Crystal record: LaScO3 (P3m1)

This crystal was derived from LaLuO3 (P3m1; itself made from La2O3 by substitution) by replacing Lu by Sc.

How was it computed?
Quantum ESPRESSO relaxed the cell in PBEsol, with GBRV 1.5 ultrasoft PBEsol pseudopotentials, cutoffs of 40 Ry for the orbitals and 320 Ry for the density, and Gaussian smearing of 0.1 eV. That geometry also served for the hybrid HSEsol (our DFT code). A copy was also relaxed with the machine-learned potential MACE-MPA-0.

Computing times, on virtual CPUs of a shared Intel Xeon (Granite Rapids) server
Method | k-points | One run
PBEsol (Quantum ESPRESSO) | 12×12×7 | not given
r2SCAN (our DFT code) | 12×12×7 | 40 s on 1 CPU
HSEsol (our DFT code) | 7×7×4 | 2.3 min on 1 CPU
MACE-MPA-0 | n/a | under 1 s on 1 CPU
One run is the wall time to compute the 5-atom cell from scratch, at fixed geometry with those k-points, plus any analysis of its bands, orbitals and charges, which differs between methods.

The HSEsol k-mesh misses a band edge, which was reached by a step of 0.16 eV along the PBEsol bands. In PBEsol, the valence edge lies off the points of symmetry and was only roughly located, which at times puts the hole mass 10% or more off.

Where are the atoms?
The crystal is trigonal (P3m1). Its primitive cell in extended XYZ format, in Å:
5
Lattice="3.6798 0 0 -1.8399 3.1868 0 0 0 5.787" pbc="T T T"
O 0 0 2.205
O 1.84 1.062 3.972
O 0 2.125 5.774
La 1.84 1.062 1.229
Sc 0 0 4.181

What does the calculation predict?
Property | Method and value
Band gap (eV) | PBEsol gives 3.54, HSEsol gives 5.11
Formation energy (eV/atom) | PBEsol gives −3.421, MACE-MPA-0 gives −3.493
Volume per atom (Å³) | PBEsol gives 13.57, MACE-MPA-0 gives 14.26
Harmonic-mean electron mass (m_e) | PBEsol gives 1.008
Harmonic-mean hole mass (m_e) | PBEsol gives 1.97
Highest TO phonon at Γ (cm⁻¹) | MACE-MPA-0 gives 560

In PBEsol the gap is indirect; the valence edge is mainly O p; the conduction edge is mainly Sc d.

What has been measured?
A sample of this composition has been made, with a cell that fits Pnma (Nomura (n.d.)).

What is known of its stability?
At 0 K, local-orbital PBEsol in the program SIESTA finds it unstable against strain.